Relaxed structures: Ti3Cr3CN5

In Ti3Cr3CN5, one N atom in 20 (site 1 of 5) was replaced by B or P. All runs used one cell of 48 atoms, in which the atoms and the lattice relaxed.

Ti3Cr3CN5 (P3m1), spin-polarized, not the ground state, relaxed in HSE06:
{"group": "P3m1", "cell": {"a": 2.977, "c": 14.527}, "sites": [["C", "1c", "2/3", "1/3", 0.5812], ["Cr", "1a", 0, 0, 0.1695], ["Cr", "1b", "1/3", "2/3", 0.5021], ["Cr", "1c", "2/3", "1/3", 0.336], ["N", "1a", 0, 0, 0.4121], ["N", "1a", 0, 0, 0.9185], ["N", "1b", "1/3", "2/3", 0.2463], ["N", "1b", "1/3", "2/3", 0.7514], ["N", "1c", "2/3", "1/3", 0.0833], ["Ti", "1a", 0, 0, 0.6624], ["Ti", "1b", "1/3", "2/3", 0.0015], ["Ti", "1c", "2/3", "1/3", 0.8357]]}

B substituting for N (site 1 of 5) in Ti3Cr3CN5 (P3m1), 1 in 20, spin-polarized, not the ground state, relaxed in r2SCAN+rVV10:
{"group": "P3m1", "cell": {"a": 5.976, "c": 14.511}, "sites": [["B", "1a", 0, 0, 0.9186], ["C", "1b", "1/3", "2/3", 0.5766], ["C", "3d", 0.3333, 0.1667, 0.5768], ["Cr", "1a", 0, 0, 0.1693], ["Cr", "1b", "1/3", "2/3", 0.3368], ["Cr", "1c", "2/3", "1/3", 0.5025], ["Cr", "3d", 0.1665, 0.333, 0.5023], ["Cr", "3d", 0.3333, 0.1667, 0.3367], ["Cr", "3d", 0.5002, 0.0004, 0.1698], ["N", "1a", 0, 0, 0.4118], ["N", "1b", "1/3", "2/3", 0.0884], ["N", "1c", "2/3", "1/3", 0.2487], ["N", "1c", "2/3", "1/3", 0.7479], ["N", "3d", 0.0002, 0.5001, 0.9187], ["N", "3d", 0.0003, 0.5001, 0.4117], ["N", "3d", 0.1662, 0.3324, 0.2481], ["N", "3d", 0.1675, 0.3351, 0.7493], ["N", "3d", 0.3353, 0.1677, 0.0866], ["Ti", "1a", 0, 0, 0.6616], ["Ti", "1b", "1/3", "2/3", 0.8349], ["Ti", "1c", "2/3", "1/3", 0.0034], ["Ti", "3d", 0.0007, 0.5004, 0.6614], ["Ti", "3d", 0.1674, 0.3349, 0.0049], ["Ti", "3d", 0.3348, 0.1674, 0.8336]]}

P substituting for N (site 1 of 5) in Ti3Cr3CN5 (P3m1), 1 in 20, spin-polarized, not the ground state, relaxed in r2SCAN:
{"group": "P3m1", "cell": {"a": 6.028, "c": 14.63}, "sites": [["C", "1b", "1/3", "2/3", 0.5752], ["C", "3d", 0.3325, 0.1663, 0.5757], ["Cr", "1a", 0, 0, 0.171], ["Cr", "1b", "1/3", "2/3", 0.3372], ["Cr", "1c", "2/3", "1/3", 0.502], ["Cr", "3d", 0.1665, 0.3329, 0.5021], ["Cr", "3d", 0.3326, 0.1663, 0.3377], ["Cr", "3d", 0.5014, 0.0027, 0.1724], ["N", "1a", 0, 0, 0.4115], ["N", "1b", "1/3", "2/3", 0.0946], ["N", "1c", "2/3", "1/3", 0.2492], ["N", "1c", "2/3", "1/3", 0.7422], ["N", "3d", 0.0004, 0.5002, 0.9189], ["N", "3d", 0.0004, 0.5002, 0.4112], ["N", "3d", 0.1657, 0.3315, 0.2489], ["N", "3d", 0.1683, 0.3365, 0.7474], ["N", "3d", 0.3368, 0.1684, 0.0877], ["P", "1a", 0, 0, 0.9186], ["Ti", "1a", 0, 0, 0.6604], ["Ti", "1b", "1/3", "2/3", 0.8347], ["Ti", "1c", "2/3", "1/3", 0.0026], ["Ti", "3d", 0.0016, 0.5008, 0.6593], ["Ti", "3d", 0.1763, 0.3526, 0.0111], ["Ti", "3d", 0.3546, 0.1773, 0.8279]]}

P substituting for N (site 1 of 5) in Ti3Cr3CN5 (P3m1), 1 in 20, spin-polarized, not the ground state, relaxed in PBEsol:
{"group": "P3m1", "cell": {"a": 5.948, "c": 14.287}, "sites": [["C", "1b", "1/3", "2/3", 0.569], ["C", "3d", 0.3328, 0.1664, 0.5694], ["Cr", "1a", 0, 0, 0.1713], ["Cr", "1b", "1/3", "2/3", 0.3381], ["Cr", "1c", "2/3", "1/3", 0.498], ["Cr", "3d", 0.1667, 0.3335, 0.4976], ["Cr", "3d", 0.3321, 0.1661, 0.3391], ["Cr", "3d", 0.5014, 0.0028, 0.1724], ["N", "1a", 0, 0, 0.4091], ["N", "1b", "1/3", "2/3", 0.1038], ["N", "1c", "2/3", "1/3", 0.2532], ["N", "1c", "2/3", "1/3", 0.7392], ["N", "3d", 0.0006, 0.5003, 0.4085], ["N", "3d", 0.0006, 0.5003, 0.9206], ["N", "3d", 0.1651, 0.3303, 0.2528], ["N", "3d", 0.1679, 0.3359, 0.7449], ["N", "3d", 0.3363, 0.1682, 0.094], ["P", "1a", 0, 0, 0.9218], ["Ti", "1a", 0, 0, 0.6568], ["Ti", "1b", "1/3", "2/3", 0.8359], ["Ti", "1c", "2/3", "1/3", 0.0061], ["Ti", "3d", 0.0018, 0.5009, 0.6564], ["Ti", "3d", 0.178, 0.3559, 0.017], ["Ti", "3d", 0.353, 0.1765, 0.8267]]}

P substituting for N (site 1 of 5) in Ti3Cr3CN5 (P3m1), 1 in 20, spin-polarized, not the ground state, relaxed in r2SCAN+rVV10:
{"group": "P3m1", "cell": {"a": 6.016, "c": 14.588}, "sites": [["C", "1b", "1/3", "2/3", 0.5749], ["C", "3d", 0.3326, 0.1663, 0.5755], ["Cr", "1a", 0, 0, 0.1708], ["Cr", "1b", "1/3", "2/3", 0.337], ["Cr", "1c", "2/3", "1/3", 0.5017], ["Cr", "3d", 0.1664, 0.3327, 0.5018], ["Cr", "3d", 0.3327, 0.1663, 0.3376], ["Cr", "3d", 0.5014, 0.0028, 0.1721], ["N", "1a", 0, 0, 0.4116], ["N", "1b", "1/3", "2/3", 0.0953], ["N", "1c", "2/3", "1/3", 0.2496], ["N", "1c", "2/3", "1/3", 0.742], ["N", "3d", 0.0003, 0.5002, 0.919], ["N", "3d", 0.0004, 0.5002, 0.4113], ["N", "3d", 0.1657, 0.3314, 0.2492], ["N", "3d", 0.1682, 0.3364, 0.7473], ["N", "3d", 0.3367, 0.1683, 0.0882], ["P", "1a", 0, 0, 0.9188], ["Ti", "1a", 0, 0, 0.6604], ["Ti", "1b", "1/3", "2/3", 0.8347], ["Ti", "1c", "2/3", "1/3", 0.0028], ["Ti", "3d", 0.0016, 0.5008, 0.6593], ["Ti", "3d", 0.1765, 0.353, 0.0112], ["Ti", "3d", 0.3546, 0.1773, 0.8278]]}
